Relaxed structures: Cs2PoBr6

In Cs2PoBr6, every Po atom was replaced by Sn, Te or Hf. Each began in the structure of Cs2PoBr6, and the atoms and the lattice relaxed within its symmetry.

Cs2PoBr6 (Fm-3m), relaxed in PBEsol+D3(BJ)-ATM+SOC (our DFT code):
{"group": "Fm-3m", "cell": {"a": 10.702}, "sites": [["Br", "24e", 0, 0, 0.2582], ["Cs", "8c", 0.25, 0.25, 0.25], ["Po", "4a", 0, 0, 0]]}

Cs2PoBr6 (Fm-3m), relaxed in r2SCAN+SOC (our DFT code):
{"group": "Fm-3m", "cell": {"a": 11.163}, "sites": [["Br", "24e", 0, 0, 0.2498], ["Cs", "8c", 0.25, 0.25, 0.25], ["Po", "4a", 0, 0, 0]]}

Cs2SnBr6 (Fm-3m), relaxed in PBEsol+D3(BJ)-ATM+SOC (our DFT code):
{"group": "Fm-3m", "cell": {"a": 10.53}, "sites": [["Br", "24e", 0, 0, 0.2483], ["Cs", "8c", 0.25, 0.25, 0.25], ["Sn", "4a", 0, 0, 0]]}

Cs2TeBr6 (Fm-3m), relaxed in PBEsol+D3(BJ)-ATM+SOC (our DFT code):
{"group": "Fm-3m", "cell": {"a": 10.608}, "sites": [["Br", "24e", 0, 0, 0.2544], ["Cs", "8c", 0.25, 0.25, 0.25], ["Te", "4a", 0, 0, 0]]}

Cs2TeBr6 (Fm-3m), relaxed in r2SCAN+SOC (our DFT code):
{"group": "Fm-3m", "cell": {"a": 11.071}, "sites": [["Br", "24e", 0, 0, 0.2463], ["Cs", "8c", 0.25, 0.25, 0.25], ["Te", "4a", 0, 0, 0]]}

Cs2HfBr6 (Fm-3m), relaxed in r2SCAN (our DFT code):
{"group": "Fm-3m", "cell": {"a": 10.972}, "sites": [["Br", "24e", 0, 0, 0.2386], ["Cs", "8c", 0.25, 0.25, 0.25], ["Hf", "4a", 0, 0, 0]]}

Cs2HfBr6 (Fm-3m), relaxed in PBEsol+D3(BJ)-ATM+SOC (our DFT code):
{"group": "Fm-3m", "cell": {"a": 10.498}, "sites": [["Br", "24e", 0, 0, 0.2469], ["Cs", "8c", 0.25, 0.25, 0.25], ["Hf", "4a", 0, 0, 0]]}

Cs2HfBr6 (Fm-3m), relaxed in r2SCAN+SOC (our DFT code):
{"group": "Fm-3m", "cell": {"a": 10.973}, "sites": [["Br", "24e", 0, 0, 0.2386], ["Cs", "8c", 0.25, 0.25, 0.25], ["Hf", "4a", 0, 0, 0]]}

Cs2HfBr6 (Fm-3m), held on the lattice of Cs2PoBr6, relaxed in r2SCAN (our DFT code):
{"group": "Fm-3m", "cell": {"a": 11.158}, "sites": [["Br", "24e", 0, 0, 0.2351], ["Cs", "8c", 0.25, 0.25, 0.25], ["Hf", "4a", 0, 0, 0]]}

Cs2HfBr6 (Fm-3m), held on the lattice of Cs2PoBr6, relaxed in PBEsol (VASP):
{"group": "Fm-3m", "cell": {"a": 10.966}, "sites": [["Br", "24e", 0, 0, 0.2373], ["Cs", "8c", 0.25, 0.25, 0.25], ["Hf", "4a", 0, 0, 0]]}

Cs2HfBr6 (Fm-3m), held on the lattice of Cs2PoBr6, relaxed in PBEsol+D3(BJ)-ATM+SOC (our DFT code):
{"group": "Fm-3m", "cell": {"a": 10.702}, "sites": [["Br", "24e", 0, 0, 0.2429], ["Cs", "8c", 0.25, 0.25, 0.25], ["Hf", "4a", 0, 0, 0]]}

Cs2HfBr6 (Fm-3m), held on the lattice of Cs2PoBr6, relaxed in r2SCAN+SOC (our DFT code):
{"group": "Fm-3m", "cell": {"a": 11.163}, "sites": [["Br", "24e", 0, 0, 0.2349], ["Cs", "8c", 0.25, 0.25, 0.25], ["Hf", "4a", 0, 0, 0]]}
